Monoclinic Ba2Mn2Ni2Sb3As from first principles

This crystal was modelled from BaMnNiAs2 (I-4m2) by replacing 75% of the As by Sb in an ordered pattern.

Method
The DFT code relaxed the cell in PBEsol, with the DFT code's soft PAW datasets, plane waves to 420 eV, Gaussian smearing of 0.1 eV. A copy was also relaxed with the hybrid HSE06 and the machine-learned potential SevenNet-l3i5.

Computing times, on virtual CPUs of a shared AMD EPYC server
Method | k-points | One run
PBEsol | 5×6×6 | 4 min on 1 CPU
HSE06 | 5×6×6 | 4.2 min on 16 CPUs
SevenNet-l3i5 | n/a | under 1 s on 1 CPU
PBEsol+DMFT (w2dynamics) | 6×6×6 | not given
One run is the wall time to compute the 10-atom cell from scratch, at fixed geometry with those k-points, plus any analysis of its bands, orbitals and charges, which differs between methods. DMFT's k-points and times are for primitive cells, which can have fewer atoms, and one run covers its bands and all the iterations of its loop.

The formation energy's elemental references include antiferromagnetic fcc Mn. HSE06 tends to make a metal's bands too wide and its moments too large, so a GGA is often nearer to measurement. The density of states is a broadened average over interpolated bands, and can be 20% or more from the value at the Fermi level itself. Bulk Ba2Mn2Ni2Sb3As was computed with parallel spins. At its relaxed geometry under PBEsol, the lower of two antiparallel starts ends within 15 meV per magnetic atom, so the true order is left open.

Structure
Monoclinic, C2 (No. 5), with a = 6.232 Å, b = 11.686 Å, c = 6.175 Å, β = 90.4°
Mn 4c (0.222, 0.2543, 0.228)
Ni 4c (0.222, 0.2550, 0.773)
Sb 2a (0, 0.6463, 0), 2b (0, 0.1385, 1/2), 2b (0, 0.8393, 1/2)
As 2a (0, 0.3671, 0)
Ba 2a (0, 0.9929, 0), 2b (0, 0.4972, 1/2)

Properties
Property | PBEsol | HSE06 | SevenNet-l3i5
Formation energy (eV/atom) | −0.471 | n/a | −0.484
Spin moment per atom (μB) | 0.64 | 1.00 | n/a
Volume per atom (Å³) | 22.49 | n/a | 23.83
Bulk modulus (GPa) | 53 | n/a | 50
Density of states within 0.4 eV of E_F (states/eV per atom) | 0.66 | 0.21 | n/a
Shear modulus (GPa) | 23 | n/a | 16
Debye temperature from elasticity (K) | 215 | n/a | 181

It has no band gap in PBEsol, and the states at the Fermi level are mainly Mn d, Ni d and Sb p. It has none in HSE06 either. Dynamical mean-field theory (PBEsol+DMFT in w2dynamics; U = 6 eV and J = 0.76 eV on Mn d; U = 8.5 eV and J = 0.93 eV on Ni d; a static U of 2 eV on As p and 2 eV on Sb p) describes the paramagnet at 600 K. Such results depend on U and J, and some true Mott insulators stay metals. The paramagnet is a bad metal, in which d electrons of Mn scatter too strongly to form quasiparticles, so it has no mass enhancement. It has unscreened d moments of up to 3.3 μB.

Stability
At 0 K, PBEsol finds no imaginary vibration at the zone centre.